Relaxed structures: Li2PdGa

Films of Li2PdGa with (110) faces were cut to different thicknesses. Each has the bulk's composition, and bare surfaces. The in-plane lattice was held at the bulk's, and all atoms relaxed.

The (110) surface of Li2PdGa (F-43m), 6.4 Å film, relaxed in PBEsol (Quantum ESPRESSO):
12
Lattice="6.0078 0 0 0 4.2481 0 0 0 17.2502" pbc="T T F"
Li 0.15 2.124 6.247
Li 4.444 0 6.453
Ga 2.909 2.124 6.649
Pd 1.58 0 6.748
Li 3.091 0 8.625
Ga 5.928 0 8.625
Li 1.317 2.124 8.625
Pd 4.54 2.124 8.625
Pd 1.58 0 10.502
Ga 2.909 2.124 10.601
Li 4.444 0 10.797
Li 0.15 2.124 11.003

The (110) surface of Li2PdGa (F-43m), 8.5 Å film, relaxed in PBEsol (Quantum ESPRESSO):
16
Lattice="6.0078 0 0 0 4.2481 0 0 0 19.3752" pbc="T T F"
Li 0.139 2.124 6.173
Li 4.422 0 6.506
Ga 2.885 2.124 6.49
Pd 1.588 0 6.73
Pd 4.535 2.124 8.455
Li 1.462 2.124 8.624
Ga 6.003 0 8.674
Li 2.997 0 8.762
Li 6.001 2.124 10.613
Ga 2.999 2.124 10.701
Li 4.466 0 10.751
Pd 1.531 0 10.92
Pd 4.592 2.124 12.646
Ga 5.889 0 12.885
Li 1.418 2.124 12.869
Li 3.143 0 13.203

The (110) surface of Li2PdGa (F-43m), 10.6 Å film, relaxed in PBEsol (Quantum ESPRESSO):
20
Lattice="6.0078 0 0 0 4.2481 0 0 0 21.5003" pbc="T T F"
Li 0.17 2.124 6.174
Li 4.402 0 6.444
Ga 2.876 2.124 6.551
Pd 1.593 0 6.775
Pd 4.551 2.124 8.455
Ga 5.963 0 8.645
Li 1.438 2.124 8.718
Li 3.055 0 8.771
Pd 1.473 0 10.75
Li 4.54 0 10.75
Ga 3.062 2.124 10.75
Li 5.909 2.124 10.75
Li 3.055 0 12.729
Li 1.438 2.124 12.783
Ga 5.963 0 12.855
Pd 4.551 2.124 13.045
Pd 1.593 0 14.725
Ga 2.876 2.124 14.95
Li 4.402 0 15.056
Li 0.17 2.124 15.326

The (110) surface of Li2PdGa (F-43m), 12.8 Å film, relaxed in PBEsol (Quantum ESPRESSO):
24
Lattice="6.0078 0 0 0 4.2481 0 0 0 23.6254" pbc="T T F"
Li 0.149 2.124 6.19
Li 4.422 0 6.479
Ga 2.885 2.124 6.548
Pd 1.59 0 6.768
Pd 4.532 2.124 8.498
Ga 5.954 0 8.663
Li 1.413 2.124 8.659
Li 3.06 0 8.761
Ga 3.043 2.124 10.685
Li 5.968 2.124 10.749
Pd 1.489 0 10.751
Li 4.544 0 10.848
Li 1.541 2.124 12.777
Ga 0.039 0 12.94
Li 2.964 0 12.876
Pd 4.493 2.124 12.875
Li 0.057 2.124 14.864
Li 4.417 0 14.967
Ga 2.95 2.124 14.962
Pd 1.528 0 15.128
Pd 4.594 2.124 16.857
Ga 5.889 0 17.077
Li 1.418 2.124 17.147
Li 3.153 0 17.436
